Relaxed structures: Gd2O3

In Gd2O3, one Gd atom in 12 (site 2 of 3) was replaced by Ca, La or Ce. All runs used one cell of 30 atoms, in which the atoms and the lattice relaxed.

Ca substituting for Gd (site 2 of 3) in Gd2O3 (C2/m), 1 in 12, spin-polarized, relaxed in PBEsol:
30
Lattice="-0.0001 -7.0653 0.0013 6.9898 -1.7662 0.0009 -1.5128 -3.5343 8.5581" pbc="T T T"
O 0.029 -3.526 0.008
O 4.543 -7.048 0.232
O 4.506 -3.547 0.267
Ca 2.479 -7.067 1.178
Gd 2.443 -3.531 1.17
Gd 6.271 -7.067 1.566
Gd 6.263 -3.535 1.595
O 1.338 -5.246 2.459
O 1.331 -1.82 2.467
O 6.09 -8.823 2.921
O 6.045 -5.31 2.92
O 3.552 -3.527 3.218
O 3.501 -7.073 3.312
Gd 1.187 -7.066 4.141
Gd 1.136 -3.535 4.171
Gd 4.338 -8.831 4.385
Gd 4.309 -5.301 4.382
O 1.951 -5.295 5.345
O 1.909 -8.837 5.36
O -0.592 -7.059 5.609
O -0.617 -3.54 5.609
O 4.123 -10.581 6.126
O 4.122 -7.087 6.163
Gd -0.749 -8.831 6.945
Gd -0.749 -5.297 6.967
Gd 3.008 -8.836 7.386
Gd 3.046 -5.297 7.409
O 0.966 -8.808 8.297
O 0.989 -5.329 8.299
O 5.387 -5.307 8.5

La substituting for Gd (site 2 of 3) in Gd2O3 (C2/m), 1 in 12, spin-polarized, relaxed in PBEsol:
30
Lattice="0.002 -7.1277 -0.0057 7.0135 -1.784 -0.0201 -1.5401 -3.5565 8.5985" pbc="T T T"
O 4.541 -7.14 0.191
O 4.537 -3.559 0.194
La 2.421 -7.141 1.189
Gd 2.477 -3.557 1.172
Gd 6.313 -7.11 1.538
Gd 6.129 -3.572 1.711
O 1.396 -5.228 2.45
O 1.305 -1.894 2.471
O 6.17 -8.85 2.948
O 6.058 -5.415 2.946
O 3.851 -3.534 3.064
O 3.505 -7.149 3.317
Gd 1.168 -7.123 4.247
Gd 1.06 -3.567 4.207
Gd 4.386 -8.908 4.384
Gd 4.315 -5.336 4.39
O 1.97 -5.319 5.315
O 1.852 -8.929 5.376
O -0.611 -7.093 5.662
O -0.662 -3.584 5.657
O 4.122 -10.664 6.081
O 4.076 -7.143 6.146
Gd -0.782 -8.897 6.958
Gd -0.87 -5.351 7.053
Gd 3.018 -8.902 7.387
Gd 3.017 -5.345 7.386
O 0.966 -8.852 8.316
O 0.967 -5.391 8.29
O -1.536 -10.667 8.585
O 5.433 -8.923 8.556

Ce substituting for Gd (site 2 of 3) in Gd2O3 (C2/m), 1 in 12, spin-polarized, relaxed in PBEsol:
30
Lattice="0.0003 -7.1067 -0.0009 7.0109 -1.7769 -0.0115 -1.5315 -3.5522 8.5804" pbc="T T T"
O 0.028 -7.106 0.018
O 4.522 -7.113 0.217
O 4.515 -3.548 0.229
Ce 2.42 -7.109 1.174
Gd 2.465 -3.552 1.18
Gd 6.259 -7.098 1.596
Gd 6.227 -3.56 1.624
O 1.368 -5.288 2.426
O 1.354 -1.818 2.429
O 6.114 -8.872 2.942
O 6.088 -5.341 2.946
O 3.56 -7.109 3.243
O 3.618 -3.549 3.182
Gd 1.142 -7.106 4.213
Gd 1.129 -3.552 4.192
Gd 4.346 -8.888 4.381
Gd 4.338 -5.325 4.388
O 1.925 -8.884 5.344
O 1.929 -5.328 5.34
O -0.615 -7.104 5.641
O -0.618 -3.554 5.643
O 4.113 -10.661 6.127
O 4.106 -7.104 6.146
Gd -0.797 -8.879 6.973
Gd -0.807 -5.334 6.983
Gd 3.034 -8.877 7.384
Gd 3.021 -5.335 7.378
O 0.978 -8.864 8.31
O 0.974 -5.348 8.307
O 5.458 -8.883 8.564
